Relaxed structures: Hf4GeC2Bi

In Hf4GeC2Bi, one Ge atom in 4 was replaced by Si or Sb. All runs used one cell of 32 atoms, in which the atoms and the lattice relaxed.

Hf4GeC2Bi (P-6m2), relaxed in PBEsol:
{"group": "P-6m2", "cell": {"a": 3.327, "c": 13.863}, "sites": [["Bi", "1d", "1/3", "2/3", 0.5], ["C", "2i", "2/3", "1/3", 0.2394], ["Ge", "1a", 0, 0, 0], ["Hf", "2g", 0, 0, 0.3261], ["Hf", "2h", "1/3", "2/3", 0.1508]]}

Hf4GeC2Bi (P-6m2), relaxed in HSE06:
{"group": "P-6m2", "cell": {"a": 3.359, "c": 13.891}, "sites": [["Bi", "1d", "1/3", "2/3", 0.5], ["C", "2i", "2/3", "1/3", 0.2402], ["Ge", "1a", 0, 0, 0], ["Hf", "2g", 0, 0, 0.3264], ["Hf", "2h", "1/3", "2/3", 0.1519]]}

Hf4GeC2Bi (P-6m2), relaxed in HISS:
{"group": "P-6m2", "cell": {"a": 3.353, "c": 13.823}, "sites": [["Bi", "1d", "1/3", "2/3", 0.5], ["C", "2i", "2/3", "1/3", 0.2404], ["Ge", "1a", 0, 0, 0], ["Hf", "2g", 0, 0, 0.3267], ["Hf", "2h", "1/3", "2/3", 0.152]]}

Si substituting for Ge in Hf4GeC2Bi (P-6m2), 1 in 4, relaxed in r2SCAN:
{"group": "P-6m2", "cell": {"a": 6.723, "c": 13.837}, "sites": [["Bi", "1f", "2/3", "1/3", 0.5], ["Bi", "3k", 0.1667, 0.3334, 0.5], ["C", "2h", "1/3", "2/3", 0.2387], ["C", "6n", 0.3331, 0.1666, 0.2393], ["Ge", "3j", 0.5014, 0.0027, 0], ["Hf", "2g", 0, 0, 0.3258], ["Hf", "2i", "2/3", "1/3", 0.1509], ["Hf", "6n", 0.0005, 0.5002, 0.3256], ["Hf", "6n", 0.1659, 0.3319, 0.1496], ["Si", "1a", 0, 0, 0]]}

Si substituting for Ge in Hf4GeC2Bi (P-6m2), 1 in 4, relaxed in PBEsol:
{"group": "P-6m2", "cell": {"a": 6.646, "c": 13.851}, "sites": [["Bi", "1f", "2/3", "1/3", 0.5], ["Bi", "3k", 0.1667, 0.3334, 0.5], ["C", "2h", "1/3", "2/3", 0.2385], ["C", "6n", 0.3331, 0.1665, 0.2391], ["Ge", "3j", 0.5014, 0.0027, 0], ["Hf", "2g", 0, 0, 0.326], ["Hf", "2i", "2/3", "1/3", 0.1508], ["Hf", "6n", 0.0005, 0.5002, 0.3258], ["Hf", "6n", 0.166, 0.332, 0.1495], ["Si", "1a", 0, 0, 0]]}

Si substituting for Ge in Hf4GeC2Bi (P-6m2), 1 in 4, relaxed in HSE06:
{"group": "P-6m2", "cell": {"a": 6.711, "c": 13.872}, "sites": [["Bi", "1f", "2/3", "1/3", 0.5], ["Bi", "3k", 0.1667, 0.3334, 0.5], ["C", "2h", "1/3", "2/3", 0.2394], ["C", "6n", 0.3331, 0.1665, 0.24], ["Ge", "3j", 0.5015, 0.0031, 0], ["Hf", "2g", 0, 0, 0.3263], ["Hf", "2i", "2/3", "1/3", 0.152], ["Hf", "6n", 0.0005, 0.5002, 0.3261], ["Hf", "6n", 0.166, 0.3319, 0.1506], ["Si", "1a", 0, 0, 0]]}

Si substituting for Ge in Hf4GeC2Bi (P-6m2), 1 in 4, relaxed in HISS:
{"group": "P-6m2", "cell": {"a": 6.7, "c": 13.805}, "sites": [["Bi", "1f", "2/3", "1/3", 0.5], ["Bi", "3k", 0.1667, 0.3334, 0.5], ["C", "2h", "1/3", "2/3", 0.2396], ["C", "6n", 0.3331, 0.1665, 0.2402], ["Ge", "3j", 0.5015, 0.0031, 0], ["Hf", "2g", 0, 0, 0.3266], ["Hf", "2i", "2/3", "1/3", 0.1521], ["Hf", "6n", 0.0004, 0.5002, 0.3264], ["Hf", "6n", 0.166, 0.332, 0.1508], ["Si", "1a", 0, 0, 0]]}

Sb substituting for Ge in Hf4GeC2Bi (P-6m2), 1 in 4, relaxed in r2SCAN:
{"group": "P-6m2", "cell": {"a": 6.754, "c": 13.91}, "sites": [["Bi", "1f", "2/3", "1/3", 0.5], ["Bi", "3k", 0.1666, 0.3332, 0.5], ["C", "2h", "1/3", "2/3", 0.2429], ["C", "6n", 0.3338, 0.1669, 0.2411], ["Ge", "3j", 0.0027, 0.5013, 0], ["Hf", "2g", 0, 0, 0.3264], ["Hf", "2i", "2/3", "1/3", 0.1516], ["Hf", "6n", 0.1691, 0.3382, 0.1547], ["Hf", "6n", 0.5008, 0.0016, 0.3272], ["Sb", "1a", 0, 0, 0]]}

Sb substituting for Ge in Hf4GeC2Bi (P-6m2), 1 in 4, relaxed in PBEsol:
{"group": "P-6m2", "cell": {"a": 6.675, "c": 13.924}, "sites": [["Bi", "1f", "2/3", "1/3", 0.5], ["Bi", "3k", 0.1666, 0.3332, 0.5], ["C", "2h", "1/3", "2/3", 0.243], ["C", "6n", 0.3338, 0.1669, 0.2411], ["Ge", "3j", 0.0018, 0.5009, 0], ["Hf", "2g", 0, 0, 0.3267], ["Hf", "2i", "2/3", "1/3", 0.1518], ["Hf", "6n", 0.169, 0.338, 0.1547], ["Hf", "6n", 0.5007, 0.0015, 0.3275], ["Sb", "1a", 0, 0, 0]]}

Sb substituting for Ge in Hf4GeC2Bi (P-6m2), 1 in 4, relaxed in HSE06:
{"group": "P-6m2", "cell": {"a": 6.739, "c": 13.951}, "sites": [["Bi", "1f", "2/3", "1/3", 0.5], ["Bi", "3k", 0.1666, 0.3332, 0.5], ["C", "2h", "1/3", "2/3", 0.2434], ["C", "6n", 0.3338, 0.1669, 0.2419], ["Ge", "3j", 0.0018, 0.5009, 0], ["Hf", "2g", 0, 0, 0.327], ["Hf", "2i", "2/3", "1/3", 0.153], ["Hf", "6n", 0.1689, 0.3378, 0.1557], ["Hf", "6n", 0.5007, 0.0014, 0.3277], ["Sb", "1a", 0, 0, 0]]}

Sb substituting for Ge in Hf4GeC2Bi (P-6m2), 1 in 4, relaxed in HISS:
{"group": "P-6m2", "cell": {"a": 6.727, "c": 13.884}, "sites": [["Bi", "1f", "2/3", "1/3", 0.5], ["Bi", "3k", 0.1666, 0.3331, 0.5], ["C", "2h", "1/3", "2/3", 0.2435], ["C", "6n", 0.3338, 0.1669, 0.242], ["Ge", "3j", 0.0021, 0.5011, 0], ["Hf", "2g", 0, 0, 0.3272], ["Hf", "2i", "2/3", "1/3", 0.153], ["Hf", "6n", 0.1689, 0.3378, 0.1557], ["Hf", "6n", 0.5007, 0.0014, 0.328], ["Sb", "1a", 0, 0, 0]]}
